Relaxed structures: Mg3HfRh8

In Mg3HfRh8, every Mg atom was replaced by Al, Ca or Cd. Each began in the structure of Mg3HfRh8, and the atoms and the lattice relaxed within its symmetry.

Mg3HfRh8 (P3m1), relaxed in r2SCAN (our DFT code):
{"group": "P3m1", "cell": {"a": 5.113, "c": 8.376}, "sites": [["Hf", "1b", "1/3", "2/3", 0.8558], ["Mg", "1a", 0, 0, 0.0053], ["Mg", "1a", 0, 0, 0.3604], ["Mg", "1b", "1/3", "2/3", 0.4843], ["Rh", "1c", "2/3", "1/3", 0.4312], ["Rh", "1c", "2/3", "1/3", 0.932], ["Rh", "3d", 0.0083, 0.5042, 0.1776], ["Rh", "3d", 0.3245, 0.1622, 0.6819]]}

Mg3HfRh8 (P3m1), relaxed in AM05 (VASP):
{"group": "P3m1", "cell": {"a": 5.081, "c": 8.307}, "sites": [["Hf", "1b", "1/3", "2/3", 0.8566], ["Mg", "1a", 0, 0, 0.0039], ["Mg", "1a", 0, 0, 0.361], ["Mg", "1b", "1/3", "2/3", 0.4849], ["Rh", "1c", "2/3", "1/3", 0.431], ["Rh", "1c", "2/3", "1/3", 0.9317], ["Rh", "3d", 0.0081, 0.504, 0.1772], ["Rh", "3d", 0.3249, 0.1624, 0.6823]]}

Mg3HfRh8 (P3m1), relaxed in r2SCAN+rVV10+SOC (our DFT code):
{"group": "P3m1", "cell": {"a": 5.1, "c": 8.348}, "sites": [["Hf", "1b", "1/3", "2/3", 0.8561], ["Mg", "1a", 0, 0, 0.005], ["Mg", "1a", 0, 0, 0.3606], ["Mg", "1b", "1/3", "2/3", 0.4847], ["Rh", "1c", "2/3", "1/3", 0.4311], ["Rh", "1c", "2/3", "1/3", 0.9318], ["Rh", "3d", 0.0083, 0.5041, 0.1776], ["Rh", "3d", 0.3245, 0.1623, 0.6818]]}

Al3HfRh8 (P3m1), unstable to distortion according to a learned potential, relaxed in PBEsol (our DFT code):
{"group": "P3m1", "cell": {"a": 5.077, "c": 8.118}, "sites": [["Al", "1a", 0, 0, 0.0039], ["Al", "1a", 0, 0, 0.3661], ["Al", "1b", "1/3", "2/3", 0.4857], ["Hf", "1b", "1/3", "2/3", 0.849], ["Rh", "1c", "2/3", "1/3", 0.4316], ["Rh", "1c", "2/3", "1/3", 0.93], ["Rh", "3d", 0.0083, 0.5041, 0.1813], ["Rh", "3d", 0.3239, 0.1619, 0.6791]]}

Al3HfRh8 (P3m1), unstable to distortion according to a learned potential, relaxed in r2SCAN+rVV10+SOC (our DFT code):
{"group": "P3m1", "cell": {"a": 5.078, "c": 8.141}, "sites": [["Al", "1a", 0, 0, 0.0067], ["Al", "1a", 0, 0, 0.3639], ["Al", "1b", "1/3", "2/3", 0.4853], ["Hf", "1b", "1/3", "2/3", 0.8497], ["Rh", "1c", "2/3", "1/3", 0.4318], ["Rh", "1c", "2/3", "1/3", 0.9299], ["Rh", "3d", 0.0081, 0.5041, 0.1814], ["Rh", "3d", 0.3236, 0.1618, 0.6786]]}

Ca3HfRh8 (P3m1), relaxed in PBEsol (our DFT code):
{"group": "P3m1", "cell": {"a": 5.214, "c": 8.559}, "sites": [["Ca", "1a", 0, 0, 0.0012], ["Ca", "1a", 0, 0, 0.362], ["Ca", "1b", "1/3", "2/3", 0.4889], ["Hf", "1b", "1/3", "2/3", 0.8581], ["Rh", "1c", "2/3", "1/3", 0.4291], ["Rh", "1c", "2/3", "1/3", 0.9299], ["Rh", "3d", 0.0061, 0.5031, 0.1724], ["Rh", "3d", 0.3283, 0.1641, 0.6871]]}

Ca3HfRh8 (P3m1), relaxed in r2SCAN+rVV10+SOC (our DFT code):
{"group": "P3m1", "cell": {"a": 5.227, "c": 8.596}, "sites": [["Ca", "1a", 0, 0, 0.0013], ["Ca", "1a", 0, 0, 0.3618], ["Ca", "1b", "1/3", "2/3", 0.4892], ["Hf", "1b", "1/3", "2/3", 0.8573], ["Rh", "1c", "2/3", "1/3", 0.4292], ["Rh", "1c", "2/3", "1/3", 0.93], ["Rh", "3d", 0.0064, 0.5032, 0.1723], ["Rh", "3d", 0.328, 0.164, 0.6874]]}

Cd3HfRh8 (P3m1), relaxed in PBEsol (our DFT code):
{"group": "P3m1", "cell": {"a": 5.118, "c": 8.348}, "sites": [["Cd", "1a", 0, 0, 0], ["Cd", "1a", 0, 0, 0.3622], ["Cd", "1b", "1/3", "2/3", 0.4851], ["Hf", "1b", "1/3", "2/3", 0.8554], ["Rh", "1c", "2/3", "1/3", 0.4324], ["Rh", "1c", "2/3", "1/3", 0.9321], ["Rh", "3d", 0.0075, 0.5037, 0.177], ["Rh", "3d", 0.3254, 0.1627, 0.6831]]}

Cd3HfRh8 (P3m1), relaxed in AM05 (VASP):
{"group": "P3m1", "cell": {"a": 5.106, "c": 8.334}, "sites": [["Cd", "1a", 0, 0, 0.3623], ["Cd", "1a", 0, 0, 0.9994], ["Cd", "1b", "1/3", "2/3", 0.4856], ["Hf", "1b", "1/3", "2/3", 0.8558], ["Rh", "1c", "2/3", "1/3", 0.4324], ["Rh", "1c", "2/3", "1/3", 0.932], ["Rh", "3d", 0.0074, 0.5037, 0.1767], ["Rh", "3d", 0.3255, 0.1628, 0.6833]]}

Cd3HfRh8 (P3m1), relaxed in r2SCAN+rVV10+SOC (our DFT code):
{"group": "P3m1", "cell": {"a": 5.127, "c": 8.371}, "sites": [["Cd", "1a", 0, 0, 0.0001], ["Cd", "1a", 0, 0, 0.3619], ["Cd", "1b", "1/3", "2/3", 0.485], ["Hf", "1b", "1/3", "2/3", 0.8554], ["Rh", "1c", "2/3", "1/3", 0.4326], ["Rh", "1c", "2/3", "1/3", 0.9323], ["Rh", "3d", 0.0077, 0.5039, 0.177], ["Rh", "3d", 0.3251, 0.1625, 0.6831]]}

Cd3HfRh8 (P3m1), held on the lattice of Mg3HfRh8, relaxed in r2SCAN (our DFT code):
{"group": "P3m1", "cell": {"a": 5.113, "c": 8.376}, "sites": [["Cd", "1a", 0, 0, 0.0001], ["Cd", "1a", 0, 0, 0.3619], ["Cd", "1b", "1/3", "2/3", 0.4849], ["Hf", "1b", "1/3", "2/3", 0.8552], ["Rh", "1c", "2/3", "1/3", 0.4326], ["Rh", "1c", "2/3", "1/3", 0.9324], ["Rh", "3d", 0.0077, 0.5038, 0.1771], ["Rh", "3d", 0.3251, 0.1626, 0.6831]]}

Cd3HfRh8 (P3m1), held on the lattice of Mg3HfRh8, relaxed in PBEsol (our DFT code):
{"group": "P3m1", "cell": {"a": 5.095, "c": 8.327}, "sites": [["Cd", "1a", 0, 0, 0.3624], ["Cd", "1a", 0, 0, 0], ["Cd", "1b", "1/3", "2/3", 0.4853], ["Hf", "1b", "1/3", "2/3", 0.8555], ["Rh", "1c", "2/3", "1/3", 0.4322], ["Rh", "1c", "2/3", "1/3", 0.932], ["Rh", "3d", 0.0075, 0.5037, 0.1772], ["Rh", "3d", 0.3254, 0.1627, 0.6829]]}

Cd3HfRh8 (P3m1), held on the lattice of Mg3HfRh8, relaxed in r2SCAN+rVV10+SOC (our DFT code):
{"group": "P3m1", "cell": {"a": 5.1, "c": 8.348}, "sites": [["Cd", "1a", 0, 0, 0], ["Cd", "1a", 0, 0, 0.3621], ["Cd", "1b", "1/3", "2/3", 0.4853], ["Hf", "1b", "1/3", "2/3", 0.8555], ["Rh", "1c", "2/3", "1/3", 0.4325], ["Rh", "1c", "2/3", "1/3", 0.9322], ["Rh", "3d", 0.0077, 0.5039, 0.1772], ["Rh", "3d", 0.3251, 0.1625, 0.6828]]}
